Relaxed structures: Ti3Mo2Ni

In Ti3Mo2Ni, one Mo atom in 8 was replaced by Cr, Hf or Ta. All runs used one cell of 24 atoms, in which the atoms and the lattice relaxed.

Cr substituting for Mo in Ti3Mo2Ni (P4/mmm), 1 in 8, spin-polarized, relaxed in r2SCAN:
{"group": "I4mm", "cell": {"a": 6.247, "c": 18.352}, "sites": [["Cr", "2a", 0, 0, 0.3365], ["Mo", "2a", 0, 0, 0.1644], ["Mo", "2a", 0, 0, 0.6615], ["Mo", "2a", 0, 0, 0.8369], ["Mo", "4b", 0, 0.5, 0.1628], ["Mo", "4b", 0, 0.5, 0.3382], ["Ni", "2a", 0, 0, 0.0003], ["Ni", "2a", 0, 0, 0.4966], ["Ni", "4b", 0, 0.5, 0.0001], ["Ti", "8c", 0.2483, 0.2483, 0.7498], ["Ti", "8c", 0.2485, 0.2485, 0.9197], ["Ti", "8c", 0.2494, 0.2494, 0.0809]]}

Cr substituting for Mo in Ti3Mo2Ni (P4/mmm), 1 in 8, spin-polarized, relaxed in PBEsol:
{"group": "I4mm", "cell": {"a": 6.187, "c": 18.134}, "sites": [["Cr", "2a", 0, 0, 0.3364], ["Mo", "2a", 0, 0, 0.1647], ["Mo", "2a", 0, 0, 0.6633], ["Mo", "2a", 0, 0, 0.8371], ["Mo", "4b", 0, 0.5, 0.1631], ["Mo", "4b", 0, 0.5, 0.3374], ["Ni", "2a", 0, 0, 0.4984], ["Ni", "2a", 0, 0, 0], ["Ni", "4b", 0, 0.5, 0.4999], ["Ti", "8c", 0.247, 0.247, 0.4186], ["Ti", "8c", 0.2486, 0.2486, 0.2509], ["Ti", "8c", 0.2495, 0.2495, 0.0804]]}

Hf substituting for Mo in Ti3Mo2Ni (P4/mmm), 1 in 8, relaxed in r2SCAN:
{"group": "I4mm", "cell": {"a": 6.29, "c": 18.495}, "sites": [["Hf", "2a", 0, 0, 0.3314], ["Mo", "2a", 0, 0, 0.1681], ["Mo", "2a", 0, 0, 0.6595], ["Mo", "2a", 0, 0, 0.8386], ["Mo", "4b", 0, 0.5, 0.1614], ["Mo", "4b", 0, 0.5, 0.3385], ["Ni", "2a", 0, 0, 0.002], ["Ni", "2a", 0, 0, 0.4977], ["Ni", "4b", 0, 0.5, 0.0007], ["Ti", "8c", 0.2397, 0.2397, 0.7471], ["Ti", "8c", 0.2428, 0.2428, 0.922], ["Ti", "8c", 0.2499, 0.2499, 0.5813]]}

Hf substituting for Mo in Ti3Mo2Ni (P4/mmm), 1 in 8, relaxed in PBEsol:
{"group": "I4mm", "cell": {"a": 6.24, "c": 18.325}, "sites": [["Hf", "2a", 0, 0, 0.3323], ["Mo", "2a", 0, 0, 0.1672], ["Mo", "2a", 0, 0, 0.66], ["Mo", "2a", 0, 0, 0.8381], ["Mo", "4b", 0, 0.5, 0.1617], ["Mo", "4b", 0, 0.5, 0.338], ["Ni", "2a", 0, 0, 0.002], ["Ni", "2a", 0, 0, 0.4981], ["Ni", "4b", 0, 0.5, 0.0006], ["Ti", "8c", 0.2408, 0.2408, 0.7472], ["Ti", "8c", 0.2429, 0.2429, 0.922], ["Ti", "8c", 0.2499, 0.2499, 0.5812]]}

Ta substituting for Mo in Ti3Mo2Ni (P4/mmm), 1 in 8, relaxed in r2SCAN:
{"group": "I4mm", "cell": {"a": 6.276, "c": 18.41}, "sites": [["Mo", "2a", 0, 0, 0.1697], ["Mo", "2a", 0, 0, 0.6601], ["Mo", "2a", 0, 0, 0.8388], ["Mo", "4b", 0, 0.5, 0.1614], ["Mo", "4b", 0, 0.5, 0.3381], ["Ni", "2a", 0, 0, 0.0023], ["Ni", "2a", 0, 0, 0.4975], ["Ni", "4b", 0, 0.5, 0.0003], ["Ta", "2a", 0, 0, 0.3308], ["Ti", "8c", 0.2422, 0.2422, 0.7485], ["Ti", "8c", 0.2462, 0.2462, 0.9208], ["Ti", "8c", 0.2498, 0.2498, 0.0811]]}

Ta substituting for Mo in Ti3Mo2Ni (P4/mmm), 1 in 8, relaxed in PBEsol:
{"group": "I4mm", "cell": {"a": 6.226, "c": 18.25}, "sites": [["Mo", "2a", 0, 0, 0.1673], ["Mo", "2a", 0, 0, 0.661], ["Mo", "2a", 0, 0, 0.8381], ["Mo", "4b", 0, 0.5, 0.1619], ["Mo", "4b", 0, 0.5, 0.3376], ["Ni", "2a", 0, 0, 0.0019], ["Ni", "2a", 0, 0, 0.4982], ["Ni", "4b", 0, 0.5, 0.0003], ["Ta", "2a", 0, 0, 0.3329], ["Ti", "8c", 0.2441, 0.2441, 0.7485], ["Ti", "8c", 0.246, 0.246, 0.9209], ["Ti", "8c", 0.2499, 0.2499, 0.5809]]}
